Relaxed structures: Cs2KNiF6

In Cs2KNiF6, every Ni atom was replaced by Ga or In. Each began in the structure of Cs2KNiF6, and the atoms and the lattice relaxed within its symmetry.

Cs2KNiF6 (Fm-3m), spin-polarized, relaxed in r2SCAN (VASP):
{"group": "Fm-3m", "cell": {"a": 8.91}, "sites": [["Cs", "8c", 0.25, 0.25, 0.25], ["F", "24e", 0, 0, 0.2883], ["K", "4a", 0, 0, 0], ["Ni", "4b", 0, 0, 0.5]]}

Cs2KNiF6 (Fm-3m), spin-polarized, relaxed in PBEsol (Quantum ESPRESSO):
{"group": "Fm-3m", "cell": {"a": 8.865}, "sites": [["Cs", "8c", 0.25, 0.25, 0.25], ["F", "24e", 0, 0, 0.2874], ["K", "4a", 0, 0, 0], ["Ni", "4b", 0, 0, 0.5]]}

Cs2KNiF6 (Fm-3m), spin-polarized, relaxed in TM (VASP):
{"group": "Fm-3m", "cell": {"a": 8.859}, "sites": [["Cs", "8c", 0.25, 0.25, 0.25], ["F", "24e", 0, 0, 0.2861], ["K", "4a", 0, 0, 0], ["Ni", "4b", 0, 0, 0.5]]}

Cs2KGaF6 (Fm-3m), relaxed in r2SCAN (VASP):
{"group": "Fm-3m", "cell": {"a": 8.979}, "sites": [["Cs", "8c", 0.25, 0.25, 0.25], ["F", "24e", 0, 0, 0.2869], ["Ga", "4b", 0, 0, 0.5], ["K", "4a", 0, 0, 0]]}

Cs2KGaF6 (Fm-3m), relaxed in PBEsol (Quantum ESPRESSO):
{"group": "Fm-3m", "cell": {"a": 8.948}, "sites": [["Cs", "8c", 0.25, 0.25, 0.25], ["F", "24e", 0, 0, 0.2859], ["Ga", "4b", 0, 0, 0.5], ["K", "4a", 0, 0, 0]]}

Cs2KGaF6 (Fm-3m), relaxed in TM (VASP):
{"group": "Fm-3m", "cell": {"a": 8.93}, "sites": [["Cs", "8c", 0.25, 0.25, 0.25], ["F", "24e", 0, 0, 0.2847], ["Ga", "4b", 0, 0, 0.5], ["K", "4a", 0, 0, 0]]}

Cs2KInF6 (Fm-3m), relaxed in r2SCAN (VASP):
{"group": "Fm-3m", "cell": {"a": 9.263}, "sites": [["Cs", "8c", 0.25, 0.25, 0.25], ["F", "24e", 0, 0, 0.2747], ["In", "4b", 0, 0, 0.5], ["K", "4a", 0, 0, 0]]}

Cs2KInF6 (Fm-3m), relaxed in PBEsol (Quantum ESPRESSO):
{"group": "Fm-3m", "cell": {"a": 9.221}, "sites": [["Cs", "8c", 0.25, 0.25, 0.25], ["F", "24e", 0, 0, 0.2745], ["In", "4b", 0, 0, 0.5], ["K", "4a", 0, 0, 0]]}

Cs2KInF6 (Fm-3m), held on the lattice of Cs2KNiF6, relaxed in r2SCAN (VASP):
{"group": "Fm-3m", "cell": {"a": 8.91}, "sites": [["Cs", "8c", 0.25, 0.25, 0.25], ["F", "24e", 0, 0, 0.2697], ["In", "4b", 0, 0, 0.5], ["K", "4a", 0, 0, 0]]}

Cs2KInF6 (Fm-3m), held on the lattice of Cs2KNiF6, relaxed in PBEsol (Quantum ESPRESSO):
{"group": "Fm-3m", "cell": {"a": 8.866}, "sites": [["Cs", "8c", 0.25, 0.25, 0.25], ["F", "24e", 0, 0, 0.2693], ["In", "4b", 0, 0, 0.5], ["K", "4a", 0, 0, 0]]}

Cs2KInF6 (Fm-3m), held on the lattice of Cs2KNiF6, relaxed in TM (VASP):
{"group": "Fm-3m", "cell": {"a": 8.859}, "sites": [["Cs", "8c", 0.25, 0.25, 0.25], ["F", "24e", 0, 0, 0.2679], ["In", "4b", 0, 0, 0.5], ["K", "4a", 0, 0, 0]]}
